Relaxed structures: Pb4CdS4Se

The amount of P in Pb4CdS4Se was varied, by putting it in place of one S atom (site 3 of 4) in cells of 30, 20 and 10 atoms. In each cell the atoms and the lattice relaxed.

P substituting for S (site 3 of 4) in Pb4CdS4Se (Cm), 8.33% P, relaxed in PBEsol (VASP):
30
Lattice="6.8126 -6.1485 -0.0104 6.8126 6.1485 -0.0104 -4.968 0 8.9035" pbc="T T T"
Pb 6.8 -2.029 0.041
Pb 6.8 2.029 0.041
Pb -0.025 0 0.103
S 4.798 0 0.948
S 4.76 -4.065 1.011
S 4.76 4.065 1.011
Cd 3.06 -2.037 1.741
Cd 9.905 0 1.687
Cd 3.06 2.037 1.741
P 1.482 0 2.53
S 8.249 -2.031 2.56
S 8.249 2.031 2.56
Pb 6.32 -4.14 3.439
Pb 6.32 4.14 3.439
Pb 6.312 0 3.473
Se 11.133 0 4.309
Se 4.356 -2.055 4.385
Se 4.356 2.055 4.385
Pb 2.391 0 5.2
Pb 2.422 -4.097 5.348
Pb 2.422 4.097 5.348
S 7.369 0 6.222
S 0.583 -2.028 6.263
S 0.583 2.028 6.263
Pb 5.544 -2.055 7.171
Pb -1.264 0 7.186
Pb 5.544 2.055 7.171
S 3.655 -4.11 8.074
S 3.655 4.11 8.074
S 3.713 0 8.161

P substituting for S (site 3 of 4) in Pb4CdS4Se (Cm), 12.5% P, relaxed in PBEsol (VASP):
20
Lattice="-6.8669 2.0694 -0.0191 -0.0187 8.2158 -0.0223 -1.8843 -2.0259 -8.7762" pbc="T T T"
Pb -1.94 2.079 -8.743
Pb -1.919 6.184 -8.702
S -3.889 0.026 -7.847
S -3.993 4.138 -7.807
Cd -5.674 2.063 -7.071
Cd -5.7 6.214 -7.109
P -7.276 8.236 -6.277
S -7.333 4.14 -6.239
Pb -2.344 -0.035 -5.365
Pb -2.365 4.171 -5.385
Se -4.358 2.086 -4.511
Se -4.391 6.187 -4.52
Pb -6.306 8.257 -3.607
Pb -6.271 4.123 -3.534
S -1.296 0.007 -2.599
S -1.286 4.137 -2.618
Pb -3.145 2.069 -1.711
Pb -3.165 6.179 -1.715
S -5.046 4.117 -0.784
S -5.029 8.227 -0.801

P substituting for S (site 3 of 4) in Pb4CdS4Se (Cm), 25% P, relaxed in PBEsol (VASP):
10
Lattice="0 -4.071 0 -6.8253 2.0355 -0.0218 -1.8895 2.0355 -8.8327" pbc="T T T"
Pb -1.928 -2.035 -8.743
S -3.962 0 -7.848
Cd -5.652 2.035 -7.112
P -7.285 0 -6.279
Pb -2.275 0 -5.418
Se -4.293 -2.035 -4.528
Pb -6.251 0 -3.591
S -1.289 0 -2.645
Pb -3.144 -2.035 -1.721
S -5.027 0 -0.792
